Relaxed structures: Ag3Cu3Sn2

Biaxial strain was applied to Ag3Cu3Sn2 in the (001) plane. Positive strain is tensile. Indices refer to the conventional cell of the ordered crystal (Pmm2). The atoms and the rest of the lattice relaxed, so that the only stress is the imposed one.

Ag3Cu3Sn2 (Pmm2), -2% biaxial strain in the (001) plane, relaxed in PBEsol (VASP):
{"group": "Pmm2", "cell": {"a": 4.4, "b": 5.685, "c": 5.114}, "sites": [["Ag", "1b", 0, 0.5, 0.3131], ["Ag", "2h", 0.5, 0.2422, 0.1451], ["Cu", "1c", 0.5, 0, 0.6874], ["Cu", "2g", 0, 0.2345, 0.8338], ["Sn", "1a", 0, 0, 0.3694], ["Sn", "1d", 0.5, 0.5, 0.6722]]}

Ag3Cu3Sn2 (Pmm2), -1% biaxial strain in the (001) plane, relaxed in PBEsol (VASP):
{"group": "Pmm2", "cell": {"a": 4.445, "b": 5.743, "c": 5.03}, "sites": [["Ag", "1b", 0, 0.5, 0.3131], ["Ag", "2h", 0.5, 0.2417, 0.1483], ["Cu", "1c", 0.5, 0, 0.6834], ["Cu", "2g", 0, 0.2333, 0.8341], ["Sn", "1a", 0, 0, 0.3643], ["Sn", "1d", 0.5, 0.5, 0.6745]]}

Ag3Cu3Sn2 (Pmm2), +1% biaxial strain in the (001) plane, relaxed in PBEsol (VASP):
{"group": "Pmm2", "cell": {"a": 4.535, "b": 5.859, "c": 4.887}, "sites": [["Ag", "1b", 0, 0.5, 0.3124], ["Ag", "2h", 0.5, 0.2404, 0.1538], ["Cu", "1c", 0.5, 0, 0.6781], ["Cu", "2g", 0, 0.2307, 0.834], ["Sn", "1a", 0, 0, 0.3557], ["Sn", "1d", 0.5, 0.5, 0.6782]]}

Ag3Cu3Sn2 (Pmm2), +2% biaxial strain in the (001) plane, relaxed in PBEsol (VASP):
{"group": "Pmm2", "cell": {"a": 4.58, "b": 5.917, "c": 4.827}, "sites": [["Ag", "1b", 0, 0.5, 0.3123], ["Ag", "2h", 0.5, 0.2399, 0.156], ["Cu", "1c", 0.5, 0, 0.6766], ["Cu", "2g", 0, 0.2292, 0.834], ["Sn", "1a", 0, 0, 0.3518], ["Sn", "1d", 0.5, 0.5, 0.6792]]}

Ag3Cu3Sn2 (Pmm2), +2% biaxial strain in the (001) plane, other dimensions held, relaxed in PBEsol (VASP):
{"group": "Pmm2", "cell": {"a": 4.58, "b": 5.917, "c": 4.957}, "sites": [["Ag", "1b", 0, 0.5, 0.3095], ["Ag", "2h", 0.5, 0.2402, 0.1522], ["Cu", "1c", 0.5, 0, 0.6793], ["Cu", "2g", 0, 0.2272, 0.8359], ["Sn", "1a", 0, 0, 0.3576], ["Sn", "1d", 0.5, 0.5, 0.6775]]}
